Relaxed structures: Rh5Sn7

One point defect at a time was put into Rh5Sn7: Rh vacancy (10-fold site); Sn-on-Rh antisite (10-fold site). The perfect cell has 36 atoms. Its lattice was held, and the atoms relaxed.

Rh5Sn7 (I4mm), relaxed in r2SCAN:
{"group": "I4mm", "cell": {"a": 8.571, "c": 6.433}, "sites": [["Rh", "2a", 0, 0, 0.001], ["Rh", "8d", 0, 0.2446, 0.6752], ["Sn", "2a", 0, 0, 0.4025], ["Sn", "4b", 0, 0.5, 0.4168], ["Sn", "8c", 0.2143, 0.2143, 0.0024]]}

Rh5Sn7 (I4mm), relaxed in PBEsol:
{"group": "I4mm", "cell": {"a": 8.533, "c": 6.396}, "sites": [["Rh", "2a", 0, 0, 0.997], ["Rh", "8d", 0, 0.2427, 0.6757], ["Sn", "2a", 0, 0, 0.3998], ["Sn", "4b", 0, 0.5, 0.4154], ["Sn", "8c", 0.2145, 0.2145, 0.0044]]}

Rh5Sn7 (I4mm), relaxed in r2SCAN+rVV10:
{"group": "I4mm", "cell": {"a": 8.539, "c": 6.405}, "sites": [["Rh", "2a", 0, 0, 0.9999], ["Rh", "8d", 0, 0.2444, 0.6753], ["Sn", "2a", 0, 0, 0.4016], ["Sn", "4b", 0, 0.5, 0.4168], ["Sn", "8c", 0.2144, 0.2144, 0.0029]]}

A neutral Rh vacancy (10-fold site) in Rh5Sn7 (I4mm), 36-atom cell, relaxed in r2SCAN:
35
Lattice="0 -8.5709 0 -8.5709 0 0 -4.2854 4.2854 -9.6494" pbc="T T T"
Sn -11.029 -2.476 -9.64
Sn -6.113 -2.476 -9.64
Sn -11.014 2.444 -9.635
Sn -6.128 2.444 -9.635
Rh -4.285 4.259 -9.601
Rh -10.663 -0.035 -8.552
Rh -6.479 -0.035 -8.552
Rh -8.571 -2.11 -8.491
Rh -8.571 2.078 -8.521
Sn -8.571 -4.303 -6.966
Sn -4.285 -4.297 -7.039
Sn -4.285 -0.007 -6.989
Sn -10.408 -1.852 -6.415
Sn -6.733 -1.852 -6.415
Rh -8.571 -0.013 -6.425
Sn -10.412 1.822 -6.434
Sn -6.729 1.822 -6.434
Rh -10.748 -4.298 -5.277
Rh -6.394 -4.298 -5.277
Rh -4.285 -2.188 -5.296
Rh -4.285 2.206 -5.324
Sn -4.285 0.024 -3.764
Sn -8.571 0.051 -3.814
Sn -8.571 -4.217 -3.727
Sn -6.118 -6.135 -3.222
Sn -2.453 -6.135 -3.222
Rh -4.285 -4.267 -3.209
Sn -6.113 -2.414 -3.191
Sn -2.458 -2.414 -3.191
Rh -8.571 -2.047 -2.068
Rh -6.491 0.062 -2.1
Rh -2.08 0.062 -2.1
Sn -8.571 -4.334 -0.58
Sn -4.285 -4.298 -0.633
Sn -4.285 0.004 -0.527

A neutral Rh vacancy (10-fold site) in Rh5Sn7 (I4mm), 36-atom cell, relaxed in PBEsol:
35
Lattice="0 -8.5326 0 -8.5326 0 0 -4.2663 4.2663 -9.5936" pbc="T T T"
Sn -10.978 -2.464 -9.573
Sn -6.087 -2.464 -9.573
Sn -10.966 2.423 -9.566
Sn -6.099 2.423 -9.566
Rh -4.266 4.239 -9.576
Rh -10.596 -0.037 -8.496
Rh -6.47 -0.037 -8.496
Rh -8.533 2.048 -8.474
Rh -8.533 -2.087 -8.44
Sn -4.266 -4.273 -7.017
Sn -4.266 -0.007 -6.96
Sn -8.533 -4.288 -6.937
Sn -10.363 -1.846 -6.366
Sn -6.702 -1.846 -6.366
Rh -8.533 -0.012 -6.411
Sn -10.37 1.816 -6.384
Sn -6.695 1.816 -6.384
Rh -4.266 -2.193 -5.258
Rh -4.266 2.215 -5.283
Rh -10.721 -4.279 -5.247
Rh -6.345 -4.279 -5.247
Sn -8.533 0.063 -3.804
Sn -8.533 -4.184 -3.73
Sn -4.266 0.03 -3.748
Sn -6.108 -6.105 -3.185
Sn -2.425 -6.105 -3.185
Rh -4.266 -4.254 -3.216
Sn -6.083 -2.4 -3.16
Sn -2.449 -2.4 -3.16
Rh -8.533 -2.021 -2.055
Rh -6.48 0.056 -2.078
Rh -2.053 0.056 -2.078
Sn -8.533 -4.323 -0.596
Sn -4.266 -4.286 -0.647
Sn -4.266 0 -0.534

A neutral Rh vacancy (10-fold site) in Rh5Sn7 (I4mm), 36-atom cell, relaxed in r2SCAN+rVV10:
35
Lattice="0 -8.5387 0 -8.5387 0 0 -4.2694 4.2694 -9.608" pbc="T T T"
Sn -10.988 -2.465 -9.598
Sn -6.09 -2.465 -9.598
Sn -10.972 2.432 -9.591
Sn -6.105 2.432 -9.591
Rh -4.269 4.243 -9.567
Rh -8.539 -2.099 -8.456
Rh -10.622 -0.035 -8.515
Rh -6.456 -0.035 -8.515
Rh -8.539 2.068 -8.484
Sn -4.269 -4.28 -7.014
Sn -4.269 -0.006 -6.959
Sn -8.539 -4.286 -6.937
Sn -10.37 -1.845 -6.385
Sn -6.708 -1.845 -6.385
Rh -8.539 -0.011 -6.404
Sn -10.376 1.817 -6.404
Sn -6.701 1.817 -6.404
Rh -10.709 -4.28 -5.255
Rh -6.368 -4.28 -5.255
Rh -4.269 -2.18 -5.274
Rh -4.269 2.2 -5.296
Sn -8.539 0.059 -3.801
Sn -8.539 -4.208 -3.707
Sn -4.269 0.026 -3.746
Sn -6.103 -6.112 -3.202
Sn -2.435 -6.112 -3.202
Rh -4.269 -4.253 -3.203
Sn -6.09 -2.404 -3.176
Sn -2.448 -2.404 -3.176
Rh -8.539 -2.039 -2.061
Rh -6.469 0.06 -2.089
Rh -2.069 0.06 -2.089
Sn -8.539 -4.322 -0.584
Sn -4.269 -4.282 -0.636
Sn -4.269 0.003 -0.526

A neutral Sn-on-Rh antisite (10-fold site) in Rh5Sn7 (I4mm), 36-atom cell, relaxed in r2SCAN:
36
Lattice="0 -8.5709 0 -8.5709 0 0 -4.2854 4.2854 -9.6494" pbc="T T T"
Rh -4.285 -4.245 -9.614
Sn -11.011 2.472 -9.645
Sn -6.131 2.472 -9.645
Sn -10.923 -2.519 -9.423
Sn -6.219 -2.519 -9.423
Rh -8.571 2.104 -8.563
Rh -10.66 -0.011 -8.534
Rh -6.482 -0.011 -8.534
Rh -8.571 -2.097 -8.427
Sn -8.571 -4.303 -6.962
Sn -4.285 -4.273 -7.041
Sn -4.285 -0.024 -6.979
Rh -8.571 -0.004 -6.467
Sn -10.389 1.843 -6.464
Sn -6.753 1.843 -6.464
Sn -10.426 -1.84 -6.377
Sn -6.716 -1.84 -6.377
Rh -4.285 2.18 -5.434
Rh -10.778 -4.3 -5.288
Rh -6.364 -4.3 -5.288
Rh -4.285 -2.188 -5.276
Sn -8.571 -0.286 -3.979
Sn -8.571 -4.161 -3.84
Sn -4.285 -0.004 -3.791
Sn -5.941 -6.12 -3.328
Sn -2.63 -6.12 -3.328
Sn -6.124 -2.407 -3.173
Sn -2.447 -2.407 -3.173
Rh -4.285 -4.19 -3.145
Sn -8.571 -6.673 -2.072
Rh -8.571 -2.094 -2.068
Rh -6.529 0.138 -2.123
Rh -2.042 0.138 -2.123
Sn -4.285 -4.29 -0.598
Sn -4.285 0.008 -0.577
Sn -8.571 -4.247 -0.449

A neutral Sn-on-Rh antisite (10-fold site) in Rh5Sn7 (I4mm), 36-atom cell, relaxed in PBEsol:
36
Lattice="0 -8.5326 0 -8.5326 0 0 -4.2663 4.2663 -9.5936" pbc="T T T"
Rh -4.266 -4.227 -9.582
Sn -10.961 2.458 -9.573
Sn -6.105 2.458 -9.573
Sn -10.878 -2.507 -9.363
Sn -6.188 -2.507 -9.363
Rh -10.599 -0.009 -8.483
Rh -6.467 -0.009 -8.483
Rh -8.533 2.076 -8.51
Rh -8.533 -2.066 -8.385
Sn -4.266 -4.253 -7.016
Sn -8.533 -4.281 -6.936
Sn -4.266 -0.02 -6.945
Rh -8.533 0 -6.453
Sn -10.345 1.839 -6.413
Sn -6.72 1.839 -6.413
Sn -10.379 -1.832 -6.33
Sn -6.687 -1.832 -6.33
Rh -4.266 2.187 -5.39
Rh -10.745 -4.277 -5.251
Rh -6.321 -4.277 -5.251
Rh -4.266 -2.195 -5.245
Sn -8.533 -0.29 -3.97
Sn -8.533 -4.126 -3.824
Sn -4.266 -0.005 -3.781
Sn -5.924 -6.098 -3.291
Sn -2.609 -6.098 -3.291
Rh -4.266 -4.177 -3.162
Sn -6.093 -2.395 -3.139
Sn -2.44 -2.395 -3.139
Sn -8.533 -6.645 -2.067
Rh -6.511 0.12 -2.108
Rh -2.022 0.12 -2.108
Rh -8.533 -2.068 -2.045
Sn -4.266 -4.274 -0.617
Sn -4.266 0.004 -0.583
Sn -8.533 -4.23 -0.457

A neutral Sn-on-Rh antisite (10-fold site) in Rh5Sn7 (I4mm), 36-atom cell, relaxed in r2SCAN+rVV10:
36
Lattice="0 -8.5387 0 -8.5387 0 0 -4.2694 4.2694 -9.608" pbc="T T T"
Rh -4.269 -4.231 -9.579
Sn -10.97 2.46 -9.6
Sn -6.108 2.46 -9.6
Sn -10.885 -2.51 -9.382
Sn -6.193 -2.51 -9.382
Rh -10.618 -0.012 -8.498
Rh -6.46 -0.012 -8.498
Rh -8.539 2.094 -8.526
Rh -8.539 -2.088 -8.394
Sn -4.269 -4.257 -7.016
Sn -4.269 -0.023 -6.95
Sn -8.539 -4.287 -6.934
Rh -8.539 -0.003 -6.447
Sn -10.351 1.837 -6.431
Sn -6.726 1.837 -6.431
Sn -10.387 -1.833 -6.347
Sn -6.691 -1.833 -6.347
Rh -4.269 2.173 -5.407
Rh -10.739 -4.283 -5.266
Rh -6.339 -4.283 -5.266
Rh -4.269 -2.181 -5.254
Sn -8.539 -0.285 -3.966
Sn -8.539 -4.146 -3.823
Sn -4.269 -0.003 -3.775
Sn -5.922 -6.097 -3.306
Sn -2.616 -6.097 -3.306
Sn -6.101 -2.396 -3.155
Sn -2.438 -2.396 -3.155
Rh -4.269 -4.174 -3.141
Sn -8.539 -6.645 -2.068
Rh -8.539 -2.086 -2.058
Rh -6.504 0.134 -2.113
Rh -2.035 0.134 -2.113
Sn -4.269 -4.275 -0.602
Sn -4.269 0.007 -0.575
Sn -8.539 -4.234 -0.451
